Bi8O8TeSe3 (C2/m)

This crystal was built from Bi2O2Se (I4/mmm) by replacing 25% of the Se by Te in an ordered pattern.

How was it computed?
The geometry is from PBEsol (420 eV cutoff) under symmetry constraints. Values from the machine-learned potential SevenNet-l3i5 follow a separate relaxation.

Computing times, on virtual CPUs of a shared Intel Xeon (Granite Rapids) server
Method | k-points | One run
PBEsol | 3×3×3 | 2.2 min on 1 CPU
r2SCAN+D4 | 3×3×3 | 91 s on 1 CPU
SevenNet-l3i5 | n/a | 1 s on 1 CPU
One run is the wall time to compute the 20-atom cell from scratch, at fixed geometry with those k-points, plus any analysis of its bands, orbitals and charges, which differs between methods.

Spin-orbit coupling is left out of the properties listed below, though the crystal holds Bi and Te.

Where are the atoms?
The crystal is monoclinic (C2/m). Its primitive cell in POSCAR format:
Bi8O8TeSe3
1.0
1.9442 1.9442 -6.1319
0.0002 -7.7966 -0.0061
-7.7966 0.0002 -0.0061
O Te Se Bi
8 1 3 8
Direct
0.4956 0.375 0.1246
0.5 0.3758 0.6242
0.5 0.874 0.126
0.5044 0.8754 0.625
0.5 0.6242 0.3758
0.5044 0.625 0.8754
0.4956 0.1246 0.375
0.5 0.126 0.874
0 0 0
0 0 0.5
0 0.5 0
0 0.5 0.5
0.2899 0.3254 0.3254
0.2951 0.3266 0.8219
0.2951 0.8219 0.3266
0.2999 0.8231 0.8231
0.7049 0.6734 0.1781
0.7101 0.6746 0.6746
0.7001 0.1769 0.1769
0.7049 0.1781 0.6734

What does the calculation predict?
Property | Method and value
Band gap (eV) | PBEsol gives 0.22
Formation energy (eV/atom) | PBEsol gives −1.001, SevenNet-l3i5 gives −0.964
Volume per atom (Å³) | PBEsol gives 18.65, SevenNet-l3i5 gives 19.50
Bulk modulus (GPa) | PBEsol gives 85, SevenNet-l3i5 gives 75

The PBEsol gap is so narrow that the bands may be crossed or inverted. r2SCAN+D4 in a DFT program disagrees on the band gap, giving 0.63 eV.

What is known of its stability?
At 0 K, PBEsol finds no imaginary vibration at the zone centre. Its PBEsol energy of mixing from Bi2O2Se and Bi2O2Te in the I4/mmm structure is +6 meV/atom.